Computed properties of Mo3RhAl4 (Cmmm)

This crystal was derived from Ru3RhAl4 (Cmmm; itself made from RuAl by substitution) by replacing Ru by Mo.

The geometry is from r2SCAN (our DFT code, 500 eV cutoff) under symmetry constraints. Single-point runs followed with the hybrid HSE06 (our DFT code). Values from PBEsol (our DFT code) and the machine-learned potential PET-OMat-S follow a separate relaxation.

Computing times, on virtual CPUs of a shared Intel Xeon server
Method | k-points | One run
r2SCAN (our DFT code) | 7×7×8 | 85 s on 1 CPU
PBEsol (our DFT code) | 7×7×8 | 59 s on 1 CPU
SCAN (VASP) | 7×7×8 | not given
HSE06 (our DFT code) | 6×6×7 | 85 s on 4 CPUs
HISS (our DFT code) | 6×6×7 | 85 s on 4 CPUs
PET-OMat-S | n/a | under 1 s on 1 CPU
One run is the wall time to compute the 8-atom cell from scratch, at fixed geometry with those k-points, plus any analysis of its bands, orbitals and charges, which differs between methods.

HSE06 tends to make a metal's bands too wide and its moments too large, so a GGA is often nearer to measurement. The density of states is a broadened average over interpolated bands, and can be 20% or more from the value at the Fermi level itself.

data_Mo3RhAl4
_symmetry_space_group_name_H-M 'Cmmm'
_symmetry_Int_Tables_number 65
_cell_length_a 6.73
_cell_length_b 8.275
_cell_length_c 4.221
_cell_angle_alpha 90
_cell_angle_beta 90
_cell_angle_gamma 90
loop_
_atom_site_label
_atom_site_fract_x
_atom_site_fract_y
_atom_site_fract_z
Al1 0.2028 0 0
Al2 0.25 0.25 0.5
Mo1 0 0.2891 0
Mo2 0 0.5 0.5
Rh1 0 0 0.5

Formation energy (eV/atom): r2SCAN gives −0.337, PBEsol gives −0.295, PET-OMat-S gives −0.304
Volume per atom (Å³): r2SCAN gives 14.69, PBEsol gives 14.54, PET-OMat-S gives 14.96
Bulk modulus (GPa): PBEsol gives 187, PET-OMat-S gives 171
Density of states at E_F (states/eV per atom): r2SCAN gives 0.53, HSE06 gives 0.43, PBEsol gives 0.60
Shear modulus (GPa): PBEsol gives 74, PET-OMat-S gives 63
Debye temperature from elasticity (K): PBEsol gives 442, PET-OMat-S gives 410
Highest phonon at Γ (cm⁻¹): PBEsol gives 396, PET-OMat-S gives 369

It has no band gap in r2SCAN, and the states at the Fermi level are mainly Mo d. It has none in HSE06 or HISS either.

At 0 K, PBEsol finds it unstable, with imaginary vibration at the zone centre (down to 77i cm⁻¹).